Computed properties of Cs7NaTe8 (Cm)

This crystal was built from RbTe (Pbam) by replacing Rb by Na, then replacing 87.5% of the Na by Cs in an ordered pattern.

Method
Structure relaxed by PBEsol in the program VASP. Also run on that structure: G0W0@PBEsol (VASP).

Computing times, on virtual CPUs of a shared Intel Xeon server
Method | k-points | One run
PBEsol (VASP) | 4×4×3 | not given
r2SCAN (GPAW) | 4×4×3 | 15 min on 8 CPUs
HSE06 (VASP) | 2×2×2 | not given
sX-LDA (VASP) | 2×2×2 | not given
G0W0@PBEsol (VASP) | 2×2×2 | not given
evGW0@PBEsol (VASP) | 2×2×1 | not given
One run is the wall time to compute the 16-atom cell from scratch, at fixed geometry with those k-points, plus any analysis of its bands, orbitals and charges, which differs between methods.

The G0W0@PBEsol k-mesh misses a band edge, which was reached by a step of 0.19 eV along the PBEsol bands. Spin-orbit coupling is left out of the properties listed below, though the crystal holds Te.

Structure
The crystal is monoclinic (Cm). Its primitive cell in extended XYZ format, in Å:
16
Lattice="-6.1039 0.1207 -4.9763 6.1039 -0.1207 -4.9763 0.2305 -10.9711 0" pbc="T T T"
Cs -4.912 -9.392 -4.976
Cs 1.131 -9.544 -4.976
Cs -1.185 -1.604 -4.976
Cs 4.833 -1.487 -4.976
Cs -1.699 -6.744 -4.976
Cs 4.423 -7.118 -4.976
Cs 2.313 -4.101 -4.976
Na -4.504 -3.657 -4.976
Te 1.288 -6.575 -7.554
Te 1.288 -6.575 -2.398
Te -0.313 -4.265 -2.379
Te -0.313 -4.265 -7.574
Te -2.213 -9.879 -2.537
Te -2.213 -9.879 -7.415
Te 1.961 -1.342 -7.551
Te 1.961 -1.342 -2.402

Properties
Band gap (eV): PBEsol gives 0.93, G0W0@PBEsol gives 2.04
Formation energy (eV/atom): PBEsol gives −0.826
Volume per atom (Å³): PBEsol gives 41.64

In PBEsol the gap is indirect; the valence edge is mainly Te p; the conduction edge is mainly Te p. The self-consistent evGW0@PBEsol in the program VASP gives a band gap of 2.28 eV.

Stability
At 0 K, the machine-learned potential PET-OMat-S+D3(BJ) finds no imaginary vibration in a supercell of 64 atoms. Its PBEsol energy of mixing from NaTe and CsTe in the Pbam structure is +17 meV/atom.